Crystal record: Ir3PtAl12 (Pmm2)

This crystal was modelled from Ir3CuAl12 (Pmm2; itself made from IrAl3 by substitution) by replacing Cu by Pt.

Method
Structure relaxed by PBE in the program VASP. Also run on that structure: r2SCAN (GPAW). Relaxed separately: the machine-learned potential PET-OMat-S.

Computing times, on virtual CPUs of a shared server
Method | k-points | One run
PBE (VASP) | 8×5×5 | not given
r2SCAN (GPAW) | 8×5×5 | 4.5 min on 8 CPUs
PET-OMat-S | n/a | under 1 s on 1 CPU
One run is the wall time to compute the 16-atom cell from scratch, at fixed geometry with those k-points, plus any analysis of its bands, orbitals and charges, which differs between methods.

The density of states is a broadened average over interpolated bands, and can be 20% or more from the value at the Fermi level itself.

Structure
The crystal is orthorhombic (Pmm2). Its primitive cell in fractional coordinates:
a, b, c = 4.351, 7.772, 7.423 Å; α, β, γ = 90°, 90°, 90°
Al 0 0 0.0033
Al 0 0.5 0.9981
Al 0.5 0.3305 0.8326
Al 0.5 0.8273 0.1733
Al 0.5 0.1727 0.1733
Al 0.5 0.6695 0.8326
Al 0.5 0 0.5008
Al 0.5 0.5 0.4982
Al 0 0.3305 0.3308
Al 0 0.8261 0.6623
Al 0 0.1739 0.6623
Al 0 0.6695 0.3308
Pt 0.5 0 0.8375
Ir 0.5 0.5 0.1621
Ir 0 0 0.338
Ir 0 0.5 0.6638

Properties
Property | Method and value
Formation energy (eV/atom) | PBE gives −0.627, PET-OMat-S gives −0.637
Volume per atom (Å³) | PBE gives 15.69, PET-OMat-S gives 15.79
Bulk modulus (GPa) | PET-OMat-S gives 141
Density of states within 0.4 eV of E_F (states/eV per atom) | PBE gives 0.28, r2SCAN gives 0.24

It has no band gap in PBE.

Stability
At 0 K, PET-OMat-S finds no imaginary vibration in a supercell of 32 atoms.